Relaxed structures: GeSi5N8

Biaxial strain was applied to GeSi5N8 in the (001) plane. Positive strain is tensile. Indices refer to the conventional cell of the ordered crystal (Pm). On the hexagonal axes of the simpler crystal in which Si and Ge aren't told apart, (001) is of the type {10-10}. The atoms and the rest of the lattice relaxed, so that the only stress is the imposed one.

GeSi5N8 (Pm), -2% biaxial strain in the (001) plane, relaxed in r2SCAN (VASP):
{"group": "Pm", "cell": {"a": 7.509, "b": 2.876, "c": 7.732, "beta": 119.02}, "sites": [["Ge", "1a", 0.2293, 0, 0.8278], ["N", "1a", 0.3338, 0, 0.3077], ["N", "1a", 0.3391, 0, 0.6641], ["N", "1a", 0.7022, 0, 0.0283], ["N", "1a", 0.9587, 0, 0.6508], ["N", "1b", 0.0305, 0.5, 0.3328], ["N", "1b", 0.2961, 0.5, 0.9843], ["N", "1b", 0.6643, 0.5, 0.3283], ["N", "1b", 0.6756, 0.5, 0.7019], ["Si", "1a", 0.1762, 0, 0.4117], ["Si", "1a", 0.6006, 0, 0.7712], ["Si", "1b", 0.4057, 0.5, 0.2366], ["Si", "1b", 0.7696, 0.5, 0.1731], ["Si", "1b", 0.8183, 0.5, 0.5815]]}

GeSi5N8 (Pm), -1% biaxial strain in the (001) plane, relaxed in r2SCAN (VASP):
{"group": "Pm", "cell": {"a": 7.586, "b": 2.905, "c": 7.707, "beta": 119.42}, "sites": [["Ge", "1a", 0.2299, 0, 0.8269], ["N", "1a", 0.3341, 0, 0.3057], ["N", "1a", 0.3382, 0, 0.6622], ["N", "1a", 0.7012, 0, 0.0294], ["N", "1a", 0.9579, 0, 0.655], ["N", "1b", 0.0308, 0.5, 0.3305], ["N", "1b", 0.2989, 0.5, 0.983], ["N", "1b", 0.6653, 0.5, 0.3302], ["N", "1b", 0.6735, 0.5, 0.7023], ["Si", "1a", 0.1757, 0, 0.4077], ["Si", "1a", 0.5986, 0, 0.7704], ["Si", "1b", 0.4076, 0.5, 0.2371], ["Si", "1b", 0.7693, 0.5, 0.1739], ["Si", "1b", 0.819, 0.5, 0.5857]]}

GeSi5N8 (Pm), +1% biaxial strain in the (001) plane, relaxed in r2SCAN (VASP):
{"group": "Pm", "cell": {"a": 7.662, "b": 2.964, "c": 7.671, "beta": 119.37}, "sites": [["Ge", "1a", 0.4055, 0, 0.2303], ["N", "1a", 0.033, 0, 0.335], ["N", "1a", 0.2933, 0, 0.9567], ["N", "1a", 0.6676, 0, 0.6995], ["N", "1a", 0.6777, 0, 0.3365], ["N", "1b", 0.3231, 0.5, 0.3032], ["N", "1b", 0.3335, 0.5, 0.6672], ["N", "1b", 0.706, 0.5, 0.0314], ["N", "1b", 0.9667, 0.5, 0.67], ["Si", "1a", 0.7749, 0, 0.1749], ["Si", "1a", 0.8258, 0, 0.595], ["Si", "1b", 0.1733, 0.5, 0.411], ["Si", "1b", 0.2263, 0.5, 0.8201], ["Si", "1b", 0.5934, 0.5, 0.7691]]}

GeSi5N8 (Pm), +2% biaxial strain in the (001) plane, relaxed in r2SCAN (VASP):
{"group": "Pm", "cell": {"a": 7.64, "b": 2.994, "c": 7.649, "beta": 118.51}, "sites": [["Ge", "1a", 0.4066, 0, 0.2303], ["N", "1a", 0.0351, 0, 0.3354], ["N", "1a", 0.2888, 0, 0.9562], ["N", "1a", 0.6656, 0, 0.699], ["N", "1a", 0.6786, 0, 0.3358], ["N", "1b", 0.3263, 0.5, 0.3048], ["N", "1b", 0.3328, 0.5, 0.668], ["N", "1b", 0.7088, 0.5, 0.0317], ["N", "1b", 0.9646, 0.5, 0.6686], ["Si", "1a", 0.7782, 0, 0.1745], ["Si", "1a", 0.8246, 0, 0.5935], ["Si", "1b", 0.1746, 0.5, 0.4125], ["Si", "1b", 0.2228, 0.5, 0.8205], ["Si", "1b", 0.5926, 0.5, 0.7692]]}

GeSi5N8 (Pm), +2% biaxial strain in the (001) plane, other dimensions held, relaxed in r2SCAN (VASP):
{"group": "Pm", "cell": {"a": 7.72, "b": 2.994, "c": 7.734, "beta": 119.24}, "sites": [["Ge", "1a", 0.4054, 0, 0.229], ["N", "1a", 0.0345, 0, 0.3351], ["N", "1a", 0.2914, 0, 0.9552], ["N", "1a", 0.6674, 0, 0.7008], ["N", "1a", 0.6779, 0, 0.3366], ["N", "1b", 0.3241, 0.5, 0.3027], ["N", "1b", 0.3333, 0.5, 0.6671], ["N", "1b", 0.707, 0.5, 0.0328], ["N", "1b", 0.9652, 0.5, 0.6693], ["Si", "1a", 0.7765, 0, 0.1763], ["Si", "1a", 0.8245, 0, 0.5949], ["Si", "1b", 0.1748, 0.5, 0.4111], ["Si", "1b", 0.2245, 0.5, 0.8188], ["Si", "1b", 0.5935, 0.5, 0.7705]]}
